CsTlTiF6 (P3m1)

This crystal was derived from Tl2TiF6 (P-3m1) by replacing 50% of the Tl by Cs in an ordered pattern.

The geometry is from PBEsol (VASP, 520 eV cutoff) under symmetry constraints. Single-point runs followed with G0W0@PBE (VASP) and SCAN (VASP). Values from the machine-learned potential SevenNet-0 follow a separate relaxation.

The G0W0@PBE k-mesh misses a band edge, which was reached by a step of 0.09 eV along the PBEsol bands. Spin-orbit coupling is left out of the properties listed below, though the crystal holds Tl.

The crystal is trigonal (P3m1). Its primitive cell in extended XYZ format, in Å:
9
Lattice="6.021 0 0 -3.0105 5.2144 0 0 0 5.0818" pbc="T T T"
F 4.676 0.776 3.958
F 3.011 3.662 3.958
F 1.345 0.776 3.958
F -1.656 4.432 0.978
F 0 1.565 0.978
F 1.656 4.432 0.978
Ti 0 0 5.014
Cs 3.011 1.738 1.628
Tl 0 3.476 3.958

Ti has 6 F at 1.88 Å.

Property | Method and value
Band gap (eV) | PBEsol gives 4.11, G0W0@PBE gives 7.82, SCAN gives 4.47
Formation energy (eV/atom) | PBEsol gives −3.021, SevenNet-0 gives −3.007
Volume per atom (Å³) | PBEsol gives 17.73, SevenNet-0 gives 18.66
Mean electronic permittivity | PBEsol gives 2.73

In PBEsol the gap is indirect; the valence edge is mainly F p and Tl s; the conduction edge is mainly Ti d. Local-orbital LDA in the program CP2K disagrees on the volume per atom, giving 15.84 Å³.

At 0 K, PBEsol finds no imaginary vibration at the zone centre, though SevenNet-0 finds a vibration that is very soft or unstable.

Computing times, on virtual CPUs of a shared server
Method | k-points | One run
PBEsol (VASP) | 5×5×5 | 3.3 min on 1 CPU
SCAN (VASP) | 5×5×5 | 7.5 min on 2 CPUs
HSE06 (VASP) | 3×3×3 | 3.7 min on 6 CPUs
G0W0@PBE (VASP) | 2×2×2 | 6 min on 16 CPUs
SevenNet-0 | n/a | under 1 s on 1 CPU
One run is the wall time to compute the 9-atom cell from scratch, at fixed geometry with those k-points, plus any analysis of its bands, orbitals and charges, which differs between methods.